Relaxed structures: Cr4Al

In Cr4Al, every Al atom was replaced by Mg, Ga or Sn. Each began in the structure of Cr4Al, and the atoms and the lattice relaxed within its symmetry.

Cr4Al (I4/m), relaxed in r2SCAN (our DFT code):
{"group": "I4/m", "cell": {"a": 6.415, "c": 2.872}, "sites": [["Al", "2a", 0, 0, 0], ["Cr", "8h", 0.1117, 0.6875, 0.5]]}

Cr4Al (I4/m), relaxed in OFR2 (VASP):
{"group": "I4/m", "cell": {"a": 6.375, "c": 2.85}, "sites": [["Al", "2a", 0, 0, 0], ["Cr", "8h", 0.1118, 0.687, 0.5]]}

Cr4Al (I4/m), relaxed in HSE06 (our DFT code):
{"group": "I4/m", "cell": {"a": 6.377, "c": 2.86}, "sites": [["Al", "2a", 0, 0, 0], ["Cr", "8h", 0.1128, 0.6863, 0.5]]}

Cr4Al (I4/m), relaxed in HSEsol+SOC (our DFT code):
{"group": "I4/m", "cell": {"a": 6.33, "c": 2.837}, "sites": [["Al", "2a", 0, 0, 0], ["Cr", "8h", 0.1128, 0.6864, 0.5]]}

Cr4Mg (I4/m), relaxed in PBEsol (our DFT code):
{"group": "I4/m", "cell": {"a": 6.588, "c": 2.829}, "sites": [["Cr", "8h", 0.1164, 0.6782, 0.5], ["Mg", "2a", 0, 0, 0]]}

Cr4Mg (I4/m), relaxed in OFR2 (VASP):
{"group": "I4/m", "cell": {"a": 6.572, "c": 2.825}, "sites": [["Cr", "8h", 0.117, 0.6778, 0.5], ["Mg", "2a", 0, 0, 0]]}

Cr4Mg (I4/m), relaxed in HSEsol+SOC (our DFT code):
{"group": "I4/m", "cell": {"a": 6.529, "c": 2.811}, "sites": [["Cr", "8h", 0.1183, 0.6778, 0.5], ["Mg", "2a", 0, 0, 0]]}

Cr4Ga (I4/m), relaxed in r2SCAN (our DFT code):
{"group": "I4/m", "cell": {"a": 6.39, "c": 2.888}, "sites": [["Cr", "8h", 0.1114, 0.6877, 0.5], ["Ga", "2a", 0, 0, 0]]}

Cr4Ga (I4/m), relaxed in PBEsol (our DFT code):
{"group": "I4/m", "cell": {"a": 6.363, "c": 2.871}, "sites": [["Cr", "8h", 0.111, 0.6879, 0.5], ["Ga", "2a", 0, 0, 0]]}

Cr4Ga (I4/m), relaxed in OFR2 (VASP):
{"group": "I4/m", "cell": {"a": 6.347, "c": 2.866}, "sites": [["Cr", "8h", 0.1116, 0.6874, 0.5], ["Ga", "2a", 0, 0, 0]]}

Cr4Ga (I4/m), relaxed in HSEsol+SOC (our DFT code):
{"group": "I4/m", "cell": {"a": 6.307, "c": 2.856}, "sites": [["Cr", "8h", 0.1127, 0.6862, 0.5], ["Ga", "2a", 0, 0, 0]]}

Cr4Sn (I4/m), relaxed in PBEsol (our DFT code):
{"group": "I4/m", "cell": {"a": 6.566, "c": 2.965}, "sites": [["Cr", "8h", 0.1073, 0.6812, 0.5], ["Sn", "2a", 0, 0, 0]]}

Cr4Sn (I4/m), relaxed in OFR2 (VASP):
{"group": "I4/m", "cell": {"a": 6.561, "c": 2.961}, "sites": [["Cr", "8h", 0.1073, 0.6802, 0.5], ["Sn", "2a", 0, 0, 0]]}

Cr4Sn (I4/m), relaxed in HSE06 (our DFT code):
{"group": "I4/m", "cell": {"a": 6.565, "c": 2.966}, "sites": [["Cr", "8h", 0.1081, 0.6795, 0.5], ["Sn", "2a", 0, 0, 0]]}

Cr4Sn (I4/m), relaxed in HSEsol+SOC (our DFT code):
{"group": "I4/m", "cell": {"a": 6.51, "c": 2.941}, "sites": [["Cr", "8h", 0.1082, 0.6798, 0.5], ["Sn", "2a", 0, 0, 0]]}

Cr4Mg (I4/m), held on the lattice of Cr4Al, relaxed in r2SCAN (our DFT code):
{"group": "I4/m", "cell": {"a": 6.414, "c": 2.872}, "sites": [["Cr", "8h", 0.1163, 0.6812, 0.5], ["Mg", "2a", 0, 0, 0]]}

Cr4Mg (I4/m), held on the lattice of Cr4Al, relaxed in PBEsol (our DFT code):
{"group": "I4/m", "cell": {"a": 6.388, "c": 2.857}, "sites": [["Cr", "8h", 0.1155, 0.6812, 0.5], ["Mg", "2a", 0, 0, 0]]}

Cr4Mg (I4/m), held on the lattice of Cr4Al, relaxed in OFR2 (VASP):
{"group": "I4/m", "cell": {"a": 6.375, "c": 2.85}, "sites": [["Cr", "8h", 0.1162, 0.6807, 0.5], ["Mg", "2a", 0, 0, 0]]}

Cr4Mg (I4/m), held on the lattice of Cr4Al, relaxed in HSEsol+SOC (our DFT code):
{"group": "I4/m", "cell": {"a": 6.33, "c": 2.837}, "sites": [["Cr", "8h", 0.1178, 0.6803, 0.5], ["Mg", "2a", 0, 0, 0]]}
